Relaxed structures: NbWTe4

Biaxial strain was applied to a sheet of NbWTe4 in its plane. Positive strain is tensile. Only the atoms relaxed in the strained cells.

A sheet of NbWTe4, -1.5% biaxial strain in its plane, relaxed in PBE:
6
Lattice="6.1525 0 0 0 3.5504 0 0 0 16.7514" pbc="T T F"
Te 1.044 1.775 6.433
Te 4.085 0 6.587
Nb 0.105 0 8.374
W 2.966 1.775 8.374
Te 4.085 0 10.161
Te 1.044 1.775 10.315

A sheet of NbWTe4, +1.5% biaxial strain in its plane, relaxed in PBE:
6
Lattice="6.3399 0 0 0 3.6586 0 0 0 16.7514" pbc="T T F"
Te 1.079 1.829 6.488
Te 4.205 0 6.622
Nb 0.102 0 8.374
W 3.067 1.829 8.374
Te 4.205 0 10.126
Te 1.079 1.829 10.26
